Relaxed structures: RbLiAu2

In RbLiAu2 at 2 GPa, every Rb atom was replaced by Na, K or Cs. Each began in the structure of RbLiAu2, and the atoms and the lattice relaxed at 2 GPa within its symmetry.

NaLiAu2 (P4/mmm), at 2 GPa, relaxed in PBEsol (VASP) (doubtful):
{"group": "P4/mmm", "cell": {"a": 2.864, "c": 7.873}, "sites": [["Au", "2g", 0, 0, 0.2155], ["Li", "1c", 0.5, 0.5, 0], ["Na", "1d", 0.5, 0.5, 0.5]]}

KLiAu2 (P4/mmm), at 2 GPa, relaxed in PBEsol (VASP):
{"group": "P4/mmm", "cell": {"a": 3.119, "c": 7.809}, "sites": [["Au", "2g", 0, 0, 0.1889], ["K", "1d", 0.5, 0.5, 0.5], ["Li", "1c", 0.5, 0.5, 0]]}

CsLiAu2 (P4/mmm), at 2 GPa, relaxed in PBEsol (VASP):
{"group": "P4/mmm", "cell": {"a": 3.344, "c": 7.923}, "sites": [["Au", "2g", 0, 0, 0.1769], ["Cs", "1d", 0.5, 0.5, 0.5], ["Li", "1c", 0.5, 0.5, 0]]}
